Relaxed structures: CeAgSi2

Films of CeAgSi2 were cut with (001) or (100) faces. Each has the bulk's composition, and bare surfaces. The in-plane lattice was held at the bulk's, and all atoms relaxed.

CeAgSi2 (Cmcm), spin-polarized, relaxed in PBEsol:
{"group": "Cmcm", "cell": {"a": 4.128, "b": 17.518, "c": 4.13}, "sites": [["Ag", "4c", 0, 0.2486, 0.25], ["Ce", "4c", 0, 0.0957, 0.75], ["Si", "4c", 0, 0.3365, 0.75], ["Si", "4c", 0, 0.4679, 0.75]]}

The (001) surface of CeAgSi2 (Cmcm), 8.3 Å film, spin-polarized, relaxed in PBEsol:
16
Lattice="8.999 0.0001 0 -0.9469 4.0181 0 0 0 19.1962" pbc="T T F"
Si 5.745 1.354 6.493
Si 8.018 1.889 6.467
Ag 3.939 3.049 6.511
Ce 1.603 0.378 6.651
Si 2.335 2.671 8.457
Ag 4.291 1.011 8.606
Si 0.07 2.137 8.571
Ce 6.416 3.633 8.581
Ce 1.636 0.386 10.615
Si 7.982 1.881 10.626
Ag 3.761 3.007 10.591
Si 5.717 1.347 10.739
Ce 6.449 3.64 12.545
Ag 4.113 0.969 12.685
Si 0.034 2.129 12.729
Si 2.307 2.664 12.704

The (100) surface of CeAgSi2 (Cmcm), 8.3 Å film, spin-polarized, relaxed in PBEsol:
32
Lattice="17.5182 0 0 0 4.1299 0 0 0 19.1924" pbc="T T F"
Si 14.608 1.032 6.417
Si 2.91 3.097 6.417
Ag 4.25 1.032 6.503
Ag 13.269 3.097 6.503
Ce 10.517 1.032 6.625
Si 16.91 1.032 6.564
Si 0.608 3.097 6.564
Ce 7.001 3.097 6.625
Si 5.861 1.032 8.466
Si 8.186 1.032 8.516
Si 9.332 3.097 8.516
Si 11.657 3.097 8.466
Ag 13.23 1.032 8.594
Ag 4.288 3.097 8.594
Ce 1.676 1.032 8.674
Ce 15.842 3.097 8.674
Ce 10.435 1.032 10.519
Ce 7.083 3.097 10.519
Ag 4.471 1.032 10.598
Ag 13.047 3.097 10.598
Si 14.62 1.032 10.726
Si 16.945 1.032 10.676
Si 0.573 3.097 10.676
Si 2.898 3.097 10.726
Ce 1.758 1.032 12.568
Si 8.151 1.032 12.628
Si 9.367 3.097 12.628
Ce 15.76 3.097 12.568
Ag 13.009 1.032 12.689
Ag 4.509 3.097 12.689
Si 5.849 1.032 12.776
Si 11.67 3.097 12.776
